Crystal record: Rh6PdCu (C2)

This crystal was derived from Rh6NiCu (C2/m) by replacing Ni by Pd, then rearranging the Pd and Cu atoms into a pattern of space group C2.

Method
Structure relaxed by r2SCAN in our DFT code. Also run on that structure: the hybrid HSE06 (our DFT code). Relaxed separately: the machine-learned potential PET-OMAD-S.

Computing times, on virtual CPUs of a shared AMD EPYC server
Method | k-points | One run
r2SCAN (our DFT code) | 5×5×5 | 5.3 min on 2 CPUs
r2SCAN (VASP) | 5×5×5 | not given
r2SCAN (our DFT code, second run) | 5×5×5 | 2.7 min on 2 CPUs
OFR2 (VASP) | 5×5×5 | not given
HSE06 (our DFT code) | 5×5×5 | 3.1 min on 16 CPUs
PET-OMAD-S | n/a | under 1 s on 1 CPU
One run is the wall time to compute the 24-atom cell from scratch, at fixed geometry with those k-points, plus any analysis of its bands, orbitals and charges, which differs between methods.

HSE06 tends to make a metal's bands too wide and its moments too large, so a GGA is often nearer to measurement. The density of states is a broadened average over interpolated bands, and can be 20% or more from the value at the Fermi level itself. The k-mesh alone can make changes of about 3% in the density of states, so its trend here is hardly resolved.

Structure
Monoclinic, C2 (No. 5), with a = 8.477 Å, b = 11.381 Å, c = 7.582 Å, β = 116.6°
Pd 2a (0, 0.0001, 0), 2a (0, 0.6671, 0), 2b (0, 0.9997, 1/2)
Cu 2a (0, 0.3330, 0), 2b (0, 0.6669, 1/2), 2b (0, 0.3332, 1/2)
Rh 4c (0.245, 0.4997, 0.623), 4c (0.249, 0.1683, 0.621), 4c (0.248, 0.3323, 0.374), 4c (0.247, 0.4979, 0.124), 4c (0.250, 0.1682, 0.129), 4c (0.255, 0.8333, 0.128), 4c (0.000, 0.4995, 0.252), 4c (0.000, 0.1687, 0.750), 4c (0.500, 0.3321, 0.252)

Properties
Formation energy (eV/atom): r2SCAN gives 0.059, PET-OMAD-S gives 0.059
Volume per atom (Å³): r2SCAN gives 13.63, PET-OMAD-S gives 13.38
Bulk modulus (GPa): PET-OMAD-S gives 254
Density of states within 0.4 eV of E_F (states/eV per atom): r2SCAN gives 1.31, HSE06 gives 0.89

It has no band gap in r2SCAN, and the states at the Fermi level are mainly Rh d. It has none in HSE06 either.

Stability
At 0 K, PET-OMAD-S finds no imaginary vibration at the zone centre. In r2SCAN it is unstable against its elements.